Relaxed structures: TeO3

A uniaxial stress strained TeO3 along [0001]. Positive strain is tensile. The atoms and the rest of the lattice relaxed, so that the only stress is the imposed one.

TeO3 (R-3c), relaxed in HSE06 (our DFT code):
{"group": "R-3c", "cell": {"a": 4.959, "c": 13.006}, "sites": [["O", "18e", 0, 0.3717, 0.75], ["Te", "6b", 0, 0, 0]]}

TeO3 (R-3c), -0.8% uniaxial strain along [0001], relaxed in HSE06 (our DFT code):
{"group": "R-3c", "cell": {"a": 4.976, "c": 12.903}, "sites": [["O", "18e", 0, 0.3725, 0.75], ["Te", "6b", 0, 0, 0]]}

TeO3 (R-3c), -0.8% uniaxial strain along [0001], relaxed in PBEsol (our DFT code):
{"group": "R-3c", "cell": {"a": 4.983, "c": 13.024}, "sites": [["O", "18e", 0, 0.36, 0.75], ["Te", "6b", 0, 0, 0]]}

TeO3 (R-3c), -0.8% uniaxial strain along [0001], relaxed in SG4 (VASP):
{"group": "R-3c", "cell": {"a": 4.987, "c": 13.022}, "sites": [["O", "18e", 0, 0.361, 0.75], ["Te", "6b", 0, 0, 0]]}

TeO3 (R-3c), -1.6% uniaxial strain along [0001], relaxed in HSE06 (our DFT code):
{"group": "R-3c", "cell": {"a": 4.995, "c": 12.799}, "sites": [["O", "18e", 0, 0.3733, 0.75], ["Te", "6b", 0, 0, 0]]}

TeO3 (R-3c), -1.6% uniaxial strain along [0001], relaxed in PBEsol (our DFT code):
{"group": "R-3c", "cell": {"a": 5.002, "c": 12.919}, "sites": [["O", "18e", 0, 0.3608, 0.75], ["Te", "6b", 0, 0, 0]]}

TeO3 (R-3c), -1.6% uniaxial strain along [0001], relaxed in SG4 (VASP):
{"group": "R-3c", "cell": {"a": 5.005, "c": 12.917}, "sites": [["O", "18e", 0, 0.3618, 0.25], ["Te", "6b", 0, 0, 0]]}

TeO3 (R-3c), -2.4% uniaxial strain along [0001], relaxed in HSE06 (our DFT code):
{"group": "R-3c", "cell": {"a": 5.012, "c": 12.695}, "sites": [["O", "18e", 0, 0.374, 0.25], ["Te", "6b", 0, 0, 0]]}

TeO3 (R-3c), -2.4% uniaxial strain along [0001], relaxed in PBEsol (our DFT code):
{"group": "R-3c", "cell": {"a": 5.021, "c": 12.814}, "sites": [["O", "18e", 0, 0.3616, 0.25], ["Te", "6b", 0, 0, 0]]}

TeO3 (R-3c), -2.4% uniaxial strain along [0001], relaxed in r2SCAN (our DFT code):
{"group": "R-3c", "cell": {"a": 4.998, "c": 12.765}, "sites": [["O", "18e", 0, 0.3668, 0.25], ["Te", "6b", 0, 0, 0]]}

TeO3 (R-3c), -2.4% uniaxial strain along [0001], relaxed in SG4 (VASP):
{"group": "R-3c", "cell": {"a": 5.024, "c": 12.812}, "sites": [["O", "18e", 0, 0.3625, 0.25], ["Te", "6b", 0, 0, 0]]}

TeO3 (R-3c), -2.4% uniaxial strain along [0001], other dimensions held, relaxed in HSE06 (our DFT code):
{"group": "R-3c", "cell": {"a": 4.958, "c": 12.695}, "sites": [["O", "18e", 0, 0.368, 0.25], ["Te", "6b", 0, 0, 0]]}

TeO3 (R-3c), -2.4% uniaxial strain along [0001], other dimensions held, relaxed in PBEsol (our DFT code):
{"group": "R-3c", "cell": {"a": 4.965, "c": 12.814}, "sites": [["O", "18e", 0, 0.356, 0.25], ["Te", "6b", 0, 0, 0]]}

TeO3 (R-3c), -2.4% uniaxial strain along [0001], other dimensions held, relaxed in r2SCAN (our DFT code):
{"group": "R-3c", "cell": {"a": 4.945, "c": 12.765}, "sites": [["O", "18e", 0, 0.3611, 0.25], ["Te", "6b", 0, 0, 0]]}

TeO3 (R-3c), -2.4% uniaxial strain along [0001], other dimensions held, relaxed in SG4 (VASP):
{"group": "R-3c", "cell": {"a": 4.968, "c": 12.812}, "sites": [["O", "18e", 0, 0.3568, 0.25], ["Te", "6b", 0, 0, 0]]}
